Trigonal AuAg2SnBi from first principles

This crystal was modelled from AuIn2SnBi (P3m1; itself made from Au3In2 by substitution) by replacing In by Ag.

How was it computed?
r2SCAN: meta-GGA DFT (VASP), gave the structure
PBEsol: plane-wave DFT (VASP), relaxed for itself
MACE-MPA-0: machine-learned potential, relaxed for itself

Computing times, on virtual CPUs of a shared Intel Xeon server
Method | k-points | One run
r2SCAN (VASP) | 10×10×5 | 3.5 min on 1 CPU
PBEsol (VASP) | 10×10×5 | 70 s on 1 CPU
r2SCAN+rVV10 (VASP) | 10×10×5 | 2.9 min on 2 CPUs
SCAN+rVV10 (VASP) | 10×10×5 | 4.6 min on 1 CPU
HSE06 (VASP) | 8×8×4 | 5.3 min on 16 CPUs
HSE12s (VASP) | 8×8×4 | 6.4 min on 16 CPUs
MACE-MPA-0 | n/a | under 1 s on 1 CPU
One run is the wall time to compute the 5-atom cell from scratch, at fixed geometry with those k-points, plus any analysis of its bands, orbitals and charges, which differs between methods. HSE06 (VASP) takes its exact exchange from every second k-point along each axis. HSE12s (VASP) takes its exact exchange from every second k-point along each axis.

A machine-learned potential finds that this structure, once disturbed, distorts and gains at least 118 meV per atom. Optical values are for the mean permittivity over polarisations, from direct transitions, broadened by 0.1 eV or more, and lack excitons, local fields and phonons. They have a k-mesh of their own (18×18×8), which can leave them a few per cent off. Free electrons have Gaussian fillings of 0.2 eV here, and an assumed damping of 0.1 eV. In tests on known metals, the reflectance of orange or red light was typically 5 points off, but up to 30 in coloured ones such as copper and gold. In tests on known crystals, the index and extinction at 193 nm were typically 0.1 off, and at times 0.6. The density of states is a broadened average over interpolated bands, and can be 20% or more from the value at the Fermi level itself.

What does the calculation predict?
Property | r2SCAN | PBEsol | MACE-MPA-0
Formation energy (eV/atom) | 0.165 | 0.142 | 0.110
Volume per atom (Å³) | 24.34 | 23.55 | 24.98
Reflectance at 589 nm (%) | 80.5 | 80.2 | n/a
Refractive index at 589 nm | 1.66 | 1.64 | n/a
Extinction coefficient at 193 nm | 1.67 | 1.70 | n/a
Density of states at E_F (states/eV per atom) | 0.41 | 0.45 | n/a

It has no band gap in r2SCAN. It has none in HSE06 or HSE12s either.

What is known of its stability?
At 0 K, PBEsol finds almost no stiffness against one strain. In r2SCAN it is unstable against its elements.

Where are the atoms?
data_AuAg2SnBi
_symmetry_space_group_name_H-M 'P3m1'
_symmetry_Int_Tables_number 156
_cell_length_a 4.211
_cell_length_b 4.211
_cell_length_c 7.925
_cell_angle_alpha 90
_cell_angle_beta 90
_cell_angle_gamma 120
loop_
_atom_site_label
_atom_site_fract_x
_atom_site_fract_y
_atom_site_fract_z
Ag1 0.3333 0.6667 0.4176
Ag2 0 0 0.6011
Sn1 0 0 0.231
Au1 0.3333 0.6667 0.7753
Bi1 0.6667 0.3333 0.9751